Crystal record: Ga2GeTe (I-42d)

The starting structure is a calculated one from the Alexandria database (agm002831038).

How was it computed?
Our DFT code relaxed the cell in HSE06, with our DFT code's soft PAW datasets, plane waves to 420 eV, Gaussian smearing of 0.02 eV. A copy was also relaxed with r2SCAN (our DFT code) and the machine-learned potential PET-MAD-S 1.6.

Computing times, on virtual CPUs of a shared AMD EPYC server
Method | k-points | One run
HSE06 (our DFT code) | 6×6×6 | 56 s on 8 CPUs
r2SCAN (our DFT code) | 6×6×6 | 87 s on 1 CPU
r2SCAN+rVV10 (our DFT code) | 6×6×6 | 47 s on 1 CPU
HISS (our DFT code) | 3×3×3 | 68 s on 1 CPU
PET-MAD-S 1.6 | n/a | under 1 s on 1 CPU
One run is the wall time to compute the 8-atom cell from scratch, at fixed geometry with those k-points, plus any analysis of its bands, orbitals and charges, which differs between methods.

Spin-orbit coupling is left out of the properties listed below, though the crystal holds Te. A review of the runs doubts the band gap from LDA (GPAW), as the result may owe much to the strain of another method's geometry.

What does the calculation predict?
Property | HSE06 | r2SCAN | PET-MAD-S 1.6
Band gap (eV) | 0.95 | 0.69 | n/a
Formation energy (eV/atom) | −0.253 | −0.244 | −0.247
Volume per atom (Å³) | 26.76 | 26.52 | 26.41
Bulk modulus (GPa) | n/a | n/a | 54
Harmonic-mean electron mass (m_e) | n/a | 0.043 | n/a
Harmonic-mean hole mass (m_e) | n/a | 0.10 | n/a

In HSE06 the gap is direct. vdW-DF2 typically makes a semiconductor's gap 1.0 eV too narrow. VdW-DF2 in the program VASP disagrees on the band gap, giving 0.00 eV. LDA in the program GPAW disagrees on the band gap, giving 0.03 eV.

What is known of its stability?
At 0 K, PBEsol in our DFT code finds no imaginary vibration at the zone centre.

Where are the atoms?
data_Ga2GeTe
_symmetry_space_group_name_H-M 'I-42d'
_symmetry_Int_Tables_number 122
_cell_length_a 5.979
_cell_length_b 5.979
_cell_length_c 11.979
_cell_angle_alpha 90
_cell_angle_beta 90
_cell_angle_gamma 90
loop_
_atom_site_label
_atom_site_fract_x
_atom_site_fract_y
_atom_site_fract_z
Ga1 0.25 0.2935 0.375
Ge1 0 0 0
Te1 0 0 0.5

Ga has 2 Ge at 2.45 and 2 Te at 2.75 Å.